Relaxed structures: MnNi2Ge

Hydrostatic pressure was applied to MnNi2Ge. The atoms and the lattice relaxed at each pressure.

MnNi2Ge (Fm-3m), at 2.5 GPa, spin-polarized, relaxed in PBE (VASP):
{"group": "Fm-3m", "cell": {"a": 5.778}, "sites": [["Ge", "4a", 0, 0, 0], ["Mn", "4b", 0, 0, 0.5], ["Ni", "8c", 0.25, 0.25, 0.25]]}

MnNi2Ge (Fm-3m), at 5 GPa, spin-polarized, relaxed in PBE (VASP):
{"group": "Fm-3m", "cell": {"a": 5.751}, "sites": [["Ge", "4a", 0, 0, 0], ["Mn", "4b", 0, 0, 0.5], ["Ni", "8c", 0.25, 0.25, 0.25]]}

MnNi2Ge (Fm-3m), at 7.5 GPa, spin-polarized, relaxed in PBE (VASP):
{"group": "Fm-3m", "cell": {"a": 5.726}, "sites": [["Ge", "4a", 0, 0, 0], ["Mn", "4b", 0, 0, 0.5], ["Ni", "8c", 0.25, 0.25, 0.25]]}

MnNi2Ge (Fm-3m), at 10 GPa, spin-polarized, relaxed in PBE (VASP):
{"group": "Fm-3m", "cell": {"a": 5.702}, "sites": [["Ge", "4a", 0, 0, 0], ["Mn", "4b", 0, 0, 0.5], ["Ni", "8c", 0.25, 0.25, 0.25]]}
